Relaxed structures: LaYN2

In LaYN2, every N atom was replaced by P, As or Sb. Each began in the structure of LaYN2, and the atoms and the lattice relaxed within its symmetry.

LaYN2 (P4/mmm), unstable to distortion according to a learned potential, relaxed in revTPSS (VASP):
{"group": "P4/mmm", "cell": {"a": 3.614, "c": 5.113}, "sites": [["La", "1d", 0.5, 0.5, 0.5], ["N", "1b", 0, 0, 0.5], ["N", "1c", 0.5, 0.5, 0], ["Y", "1a", 0, 0, 0]]}

LaYN2 (P4/mmm), unstable to distortion according to a learned potential, relaxed in LDA (CP2K):
{"group": "P4/mmm", "cell": {"a": 3.568, "c": 5.049}, "sites": [["La", "1d", 0.5, 0.5, 0.5], ["N", "1b", 0, 0, 0.5], ["N", "1c", 0.5, 0.5, 0], ["Y", "1a", 0, 0, 0]]}

LaYSb2 (P4/mmm), relaxed in r2SCAN (VASP):
{"group": "P4/mmm", "cell": {"a": 4.525, "c": 6.389}, "sites": [["La", "1d", 0.5, 0.5, 0.5], ["Sb", "1b", 0, 0, 0.5], ["Sb", "1c", 0.5, 0.5, 0], ["Y", "1a", 0, 0, 0]]}

LaYSb2 (P4/mmm), relaxed in PBEsol (VASP):
{"group": "P4/mmm", "cell": {"a": 4.455, "c": 6.286}, "sites": [["La", "1d", 0.5, 0.5, 0.5], ["Sb", "1b", 0, 0, 0.5], ["Sb", "1c", 0.5, 0.5, 0], ["Y", "1a", 0, 0, 0]]}

LaYSb2 (P4/mmm), relaxed in revTPSS (VASP):
{"group": "P4/mmm", "cell": {"a": 4.486, "c": 6.332}, "sites": [["La", "1d", 0.5, 0.5, 0.5], ["Sb", "1b", 0, 0, 0.5], ["Sb", "1c", 0.5, 0.5, 0], ["Y", "1a", 0, 0, 0]]}

LaYSb2 (P4/mmm), relaxed in LDA (CP2K):
{"group": "P4/mmm", "cell": {"a": 4.422, "c": 6.24}, "sites": [["La", "1d", 0.5, 0.5, 0.5], ["Sb", "1b", 0, 0, 0.5], ["Sb", "1c", 0.5, 0.5, 0], ["Y", "1a", 0, 0, 0]]}
